Tetragonal Nb2VCr from first principles

This crystal was derived from Nb2VMo (P4/mmm) by replacing Mo by Cr.

PBEsol: plane-wave DFT (our DFT code), gave the structure
HSE06: hybrid DFT (our DFT code), relaxed for itself
MACE-MPA-0: machine-learned potential, relaxed for itself
r2SCAN: meta-GGA DFT (our DFT code), relaxed for itself

Computing times, on virtual CPUs of a shared Intel Xeon server
Method | k-points | One run
PBEsol (our DFT code) | 12×12×6 | 32 s on 1 CPU
r2SCAN (our DFT code) | 12×12×6 | 30 s on 1 CPU
HSE06 (our DFT code) | 10×10×5 | 75 s on 2 CPUs
RPA@r2SCAN (VASP) | n/a | not given
MACE-MPA-0 | n/a | under 1 s on 1 CPU
One run is the wall time to compute the 4-atom cell from scratch, at fixed geometry with those k-points, plus any analysis of its bands, orbitals and charges, which differs between methods. The RPA's time for a cell covers about twenty starts of its program, on the primitive cell and several k-meshes, which count as one run.

The properties listed below are for a state with no moment on Cr. The Fermi velocity is from interpolated bands, which at times puts it 10 to 20% too low. HSE06 tends to make a metal's bands too wide and its moments too large, so a GGA is often nearer to measurement. The density of states is a broadened average over interpolated bands, and can be 20% or more from the value at the Fermi level itself.

The crystal is tetragonal (P4/mmm). Its primitive cell in fractional coordinates:
a, b, c = 3.085, 3.085, 6.224 Å; α, β, γ = 90°, 90°, 90°
V 0.5 0.5 0
Nb 0 0 0.2562
Nb 0 0 0.7438
Cr 0.5 0.5 0.5

Formation energy (eV/atom): PBEsol gives 0.058, HSE06 gives 0.299, MACE-MPA-0 gives 0.042, r2SCAN gives 0.123
Volume per atom (Å³): PBEsol gives 14.81, HSE06 gives 15.02, MACE-MPA-0 gives 15.41, r2SCAN gives 15.20
Bulk modulus (GPa): PBEsol gives 202, HSE06 gives 200, MACE-MPA-0 gives 195
Density of states at E_F (states/eV per atom): PBEsol gives 1.37, HSE06 gives 0.99, r2SCAN gives 1.39
Shear modulus (GPa): PBEsol gives 30, HSE06 gives 21, MACE-MPA-0 gives 28
Debye temperature from elasticity (K): PBEsol gives 264, HSE06 gives 222, MACE-MPA-0 gives 259
Highest phonon at Γ (cm⁻¹): PBEsol gives 270, HSE06 gives 285, MACE-MPA-0 gives 241, r2SCAN gives 268
Mean Fermi velocity (10⁵ m/s): PBEsol gives 4.0, HSE06 gives 4.9, r2SCAN gives 4.0

It has no band gap in PBEsol, and the states at the Fermi level are mainly V d, Cr d and Nb d. It has none in HSE06 either.

At 0 K, PBEsol finds no imaginary vibration at the zone centre, though r2SCAN finds almost no stiffness against one strain. In PBEsol it is unstable against its elements. The RPA's numerical error is about 5 meV per atom in a crystal with a clear gap and 15 in one without, or at times three times that, so it doesn't resolve smaller differences. Its formation energies count from magnetic elements whose own energies can be 0.1 to 0.2 eV per atom off. In RPA@r2SCAN (VASP), at the PBEsol geometry and so with some strain energy, this crystal's formation energy from the elements is 0.067 eV/atom.